Relaxed structures: Cd6HgTe7

In Cd6HgTe7, every Te atom was replaced by S or Se. Each began in the structure of Cd6HgTe7, and the atoms and the lattice relaxed within its symmetry.

Cd6HgS7 (R3m), relaxed in PBEsol (VASP):
{"group": "R3m", "cell": {"a": 4.132, "c": 70.776}, "sites": [["Cd", "3a", 0, 0, 0], ["Cd", "3a", 0, 0, 0.1425], ["Cd", "3a", 0, 0, 0.2858], ["Cd", "3a", 0, 0, 0.4284], ["Cd", "3a", 0, 0, 0.5716], ["Cd", "3a", 0, 0, 0.7142], ["Hg", "3a", 0, 0, 0.8573], ["S", "3a", 0, 0, 0.0357], ["S", "3a", 0, 0, 0.1782], ["S", "3a", 0, 0, 0.3215], ["S", "3a", 0, 0, 0.4641], ["S", "3a", 0, 0, 0.6073], ["S", "3a", 0, 0, 0.7499], ["S", "3a", 0, 0, 0.8932]]}

Cd6HgSe7 (R3m), relaxed in PBEsol (VASP):
{"group": "R3m", "cell": {"a": 4.314, "c": 73.88}, "sites": [["Cd", "3a", 0, 0, 0], ["Cd", "3a", 0, 0, 0.1426], ["Cd", "3a", 0, 0, 0.2858], ["Cd", "3a", 0, 0, 0.4284], ["Cd", "3a", 0, 0, 0.5716], ["Cd", "3a", 0, 0, 0.7142], ["Hg", "3a", 0, 0, 0.8572], ["Se", "3a", 0, 0, 0.0357], ["Se", "3a", 0, 0, 0.1783], ["Se", "3a", 0, 0, 0.3216], ["Se", "3a", 0, 0, 0.4641], ["Se", "3a", 0, 0, 0.6074], ["Se", "3a", 0, 0, 0.7499], ["Se", "3a", 0, 0, 0.8932]]}
